YMn2Si (R3m)

The starting structure is a calculated one from the Alexandria database (agm003183147).

The geometry is from PBEsol (our DFT code, 420 eV cutoff) under symmetry constraints. Single-point runs followed with the hybrid HSE06 (our DFT code) and r2SCAN (VASP). Values from the machine-learned potential MACE-MPA-0 follow a separate relaxation.

Computing times, on virtual CPUs of a shared AMD EPYC server
Method | k-points | One run
PBEsol (our DFT code) | 11×11×11 | 31 s on 1 CPU
r2SCAN (VASP) | 11×11×11 | not given
HSE06 (our DFT code) | 10×10×10 | 40 s on 6 CPUs
MACE-MPA-0 | n/a | under 1 s on 1 CPU
PBEsol+DMFT (w2dynamics) | 10×10×10 | not given
One run is the wall time to compute the 4-atom cell from scratch, at fixed geometry with those k-points, plus any analysis of its bands, orbitals and charges, which differs between methods. DMFT's k-points and times are for primitive cells, which can have fewer atoms, and one run covers its bands and all the iterations of its loop.

The properties listed below are for a state with no moment on Mn. The formation energy's elemental references include antiferromagnetic fcc Mn. HSE06 tends to make a metal's bands too wide and its moments too large, so a GGA is often nearer to measurement. The density of states is a broadened average over interpolated bands, and can be 20% or more from the value at the Fermi level itself.

Formation energy (eV/atom): PBEsol gives −0.414, MACE-MPA-0 gives −0.440
Volume per atom (Å³): PBEsol gives 16.15, MACE-MPA-0 gives 17.20
Bulk modulus (GPa): PBEsol gives 133, MACE-MPA-0 gives 104
Density of states at E_F (states/eV per atom): PBEsol gives 0.83, HSE06 gives 0.50, r2SCAN gives 0.69
Shear modulus (GPa): PBEsol gives 67, MACE-MPA-0 gives 58
Debye temperature from elasticity (K): PBEsol gives 445, MACE-MPA-0 gives 418
Highest phonon at Γ (cm⁻¹): PBEsol gives 412, MACE-MPA-0 gives 338

It has no band gap in PBEsol, and the states at the Fermi level are mainly Mn d. It has none in HSE06 either. Dynamical mean-field theory (PBEsol+DMFT in w2dynamics; U = 6 eV and J = 0.76 eV on Mn d) describes the paramagnet at 600 K. Such results depend on U and J. The paramagnet is a Fermi liquid. It has a mass enhancement of 1.4 and no large unscreened d moment.

At 0 K, PBEsol finds no imaginary vibration at the zone centre.

The crystal is trigonal (R3m). Its primitive cell in JSON:
{"lattice_angstrom": [[1.923, 3.3308, 0.0], [-1.923, 3.3308, 0.0], [0.0, -2.2205, 5.0428]], "species": ["Si", "Mn", "Mn", "Y"], "fractional": [[0.2028, 0.2028, 0.6083], [0.7996, 0.7996, 0.3988], [0.4909, 0.4909, 0.4726], [0.0003, 0.0003, 0.0008]]}